Relaxed structures: Ge3Si5

Biaxial strain was applied to Ge3Si5 in the (001) plane. Positive strain is tensile. The atoms and the rest of the lattice relaxed, so that the only stress is the imposed one.

Ge3Si5 (Pmm2), relaxed in PBEsol (GPAW):
{"group": "Pmm2", "cell": {"a": 3.911, "b": 3.915, "c": 11.027}, "sites": [["Ge", "1a", 0, 0, 0.2447], ["Ge", "1b", 0, 0.5, 0.6285], ["Ge", "1c", 0.5, 0, 0.3768], ["Si", "1a", 0, 0, 0.7552], ["Si", "1b", 0, 0.5, 0.1187], ["Si", "1c", 0.5, 0, 0.8762], ["Si", "1d", 0.5, 0.5, 0.5022], ["Si", "1d", 0.5, 0.5, 0.9977]]}

Ge3Si5 (Pmm2), +1% biaxial strain in the (001) plane, relaxed in PBEsol (GPAW):
{"group": "Pmm2", "cell": {"a": 3.95, "b": 3.954, "c": 10.938}, "sites": [["Ge", "1a", 0, 0, 0.2447], ["Ge", "1b", 0, 0.5, 0.6286], ["Ge", "1c", 0.5, 0, 0.3768], ["Si", "1a", 0, 0, 0.7553], ["Si", "1b", 0, 0.5, 0.1186], ["Si", "1c", 0.5, 0, 0.8762], ["Si", "1d", 0.5, 0.5, 0.5023], ["Si", "1d", 0.5, 0.5, 0.9976]]}

Ge3Si5 (Pmm2), +2% biaxial strain in the (001) plane, relaxed in PBEsol (GPAW):
{"group": "Pmm2", "cell": {"a": 3.989, "b": 3.993, "c": 10.842}, "sites": [["Ge", "1a", 0, 0, 0.2446], ["Ge", "1b", 0, 0.5, 0.6286], ["Ge", "1c", 0.5, 0, 0.3768], ["Si", "1a", 0, 0, 0.7554], ["Si", "1b", 0, 0.5, 0.1184], ["Si", "1c", 0.5, 0, 0.8762], ["Si", "1d", 0.5, 0.5, 0.5023], ["Si", "1d", 0.5, 0.5, 0.9976]]}

Ge3Si5 (Pmm2), +3% biaxial strain in the (001) plane, relaxed in PBEsol (GPAW):
{"group": "Pmm2", "cell": {"a": 4.028, "b": 4.033, "c": 10.731}, "sites": [["Ge", "1a", 0, 0, 0.2444], ["Ge", "1b", 0, 0.5, 0.6289], ["Ge", "1c", 0.5, 0, 0.3768], ["Si", "1a", 0, 0, 0.7556], ["Si", "1b", 0, 0.5, 0.1183], ["Si", "1c", 0.5, 0, 0.8761], ["Si", "1d", 0.5, 0.5, 0.5024], ["Si", "1d", 0.5, 0.5, 0.9975]]}

Ge3Si5 (Pmm2), +3% biaxial strain in the (001) plane, other dimensions held, relaxed in PBEsol (GPAW):
{"group": "Pmm2", "cell": {"a": 4.028, "b": 4.033, "c": 11.027}, "sites": [["Ge", "1a", 0, 0, 0.2446], ["Ge", "1b", 0, 0.5, 0.6286], ["Ge", "1c", 0.5, 0, 0.3768], ["Si", "1a", 0, 0, 0.7554], ["Si", "1b", 0, 0.5, 0.1185], ["Si", "1c", 0.5, 0, 0.8762], ["Si", "1d", 0.5, 0.5, 0.5024], ["Si", "1d", 0.5, 0.5, 0.9976]]}
